Relaxed structures: YPtSb

In YPtSb, one Pt atom in 16 was replaced by Co or Ag. All runs used one cell of 48 atoms, in which the atoms and the lattice relaxed.

Co substituting for Pt in YPtSb (F-43m), 1 in 16, relaxed in PBEsol:
{"group": "I-43m", "cell": {"a": 13.03}, "sites": [["Co", "2a", 0, 0, 0], ["Pt", "6b", 0, 0, 0.5], ["Pt", "24g", 0.0003, 0.2498, 0.2498], ["Sb", "8c", 0.1204, 0.1204, 0.8796], ["Sb", "24g", 0.1252, 0.1252, 0.3748], ["Y", "8c", 0.1221, 0.1221, 0.1221], ["Y", "24g", 0.125, 0.125, 0.6261]]}

Ag substituting for Pt in YPtSb (F-43m), 1 in 16, relaxed in PBEsol:
{"group": "I-43m", "cell": {"a": 13.084}, "sites": [["Ag", "2a", 0, 0, 0], ["Pt", "6b", 0, 0, 0.5], ["Pt", "24g", 0.0008, 0.2504, 0.2504], ["Sb", "8c", 0.1267, 0.1267, 0.8733], ["Sb", "24g", 0.1246, 0.375, 0.625], ["Y", "8c", 0.1268, 0.1268, 0.1268], ["Y", "24g", 0.1248, 0.3751, 0.3751]]}
